Computed properties of Be2GeSiAs3P (P1)

This crystal was built from Be2GeSiP4 (I-4) by replacing 75% of the P by As in an ordered pattern.

We optimised the atoms and lattice with plane-wave r2SCAN in VASP. For comparison we relaxed it with the hybrid HSE06 (VASP) and PBEsol (GPAW).

Computing times, on virtual CPUs of a shared Intel Xeon server
Method | k-points | One run
r2SCAN (VASP) | 7×7×7 | not given
PBEsol (GPAW) | 7×7×7 | 2.1 min on 2 CPUs
HSE06 (VASP) | 3×3×3 | not given
One run is the wall time to compute the 8-atom cell from scratch, at fixed geometry with those k-points, plus any analysis of its bands, orbitals and charges, which differs between methods. Semilocal runs correct the energies, forces and stresses of HSE06 (VASP) for a coarse k-mesh, and a single run's time leaves them out.

The formation energy's elemental references include orthorhombic P. The HSE06 k-mesh is coarse, which can put its gap about 0.05 eV off.

The crystal is triclinic (P1). Its primitive cell in POSCAR format:
Be2GeSiAs3P
1.0
-2.6614 2.6593 5.3195
2.6561 -2.6508 5.3126
2.6629 2.6523 -5.3152
Be Si As P Ge
2 1 3 1 1
Direct
0.9882 0.9896 0.9848
0.262 0.7463 0.502
0.746 0.2593 0.5015
0.9011 0.3718 0.0184
0.3531 0.8845 0.9827
0.1167 0.1024 0.4738
0.6288 0.6407 0.5242
0.5042 0.5054 0.0125

At 0 K, PBEsol finds no imaginary vibration at the zone centre. Its r2SCAN energy of mixing from Be2GeSiP4 and Be2GeSiAs4 in the I-4 structure is +4 meV/atom.

Band gap (eV): r2SCAN gives 0.90, HSE06 gives 1.32, PBEsol gives 0.53
Formation energy (eV/atom): r2SCAN gives −0.301, HSE06 gives −0.313, PBEsol gives −0.217
Volume per atom (Å³): r2SCAN gives 18.77, HSE06 gives 18.62, PBEsol gives 18.68
Bulk modulus (GPa): r2SCAN gives 84, PBEsol gives 83
Harmonic-mean electron mass (m_e): r2SCAN gives 0.309, PBEsol gives 0.299
Harmonic-mean hole mass (m_e): r2SCAN gives 0.23, PBEsol gives 0.21

In r2SCAN the gap is indirect; the valence edge is mainly As p; the conduction edge is mainly Ge s and As p.